Lu4O3Se3 (Cm)

This crystal was derived from Lu4O3S3 (Cm; itself made from Ga2O3 by substitution) by replacing S by Se.

The geometry is from PBE (VASP, 520 eV cutoff) under symmetry constraints. Single-point runs followed with r2SCAN+D3(BJ) (VASP).

Computing times, on virtual CPUs of a shared server
Method | k-points | One run
PBE (VASP) | 7×4×7 | 3.8 min on 4 CPUs
r2SCAN+D3(BJ) (VASP) | 7×4×7 | 6.7 min on 6 CPUs
One run is the wall time to compute the 10-atom cell from scratch, at fixed geometry with those k-points, plus any analysis of its bands, orbitals and charges, which differs between methods.

An atom moved by 1.1 Å as the cell relaxed, so its bonds may not be those that it was built with. The cell's proportions changed by 23% as it relaxed. PBE (VASP): With the Lu_3 pseudopotential, Lu's bonds to O and F come out up to about 1% shorter than in all-electron runs with the same functional, and volumes up to 4% smaller.

The crystal is monoclinic, Cm (No. 8), with a = 15.578 Å, b = 3.758 Å, c = 7.264 Å, β = 110.7°. Its sites are O 2a (0.5446, 0, 0.276), 2a (0.0978, 0, 0.987), 2a (0.9033, 0, 0.034); Se 2a (0.4594, 0, 0.611), 2a (0.7648, 0, 0.284), 2a (0.2237, 0, 0.717); Lu 2a (0.3994, 0, 0.186), 2a (0.6331, 0, 0.898), 2a (0.8613, 0, 0.726), 2a (0.1126, 0, 0.282).

Property | PBE | r2SCAN+D3(BJ)
Band gap (eV) | 1.77 | 2.18
Formation energy (eV/atom) | −2.691 | n/a
Volume per atom (Å³) | 19.89 | n/a
Harmonic-mean electron mass (m_e) | 0.620 | n/a
Harmonic-mean hole mass (m_e) | 0.46 | n/a

In PBE the gap is direct; the valence edge is mainly Se p; the conduction edge is mainly Lu d. The machine-learned potential MACE-MPA-0+D3(BJ) has no result, as it relaxes the parent to another structure.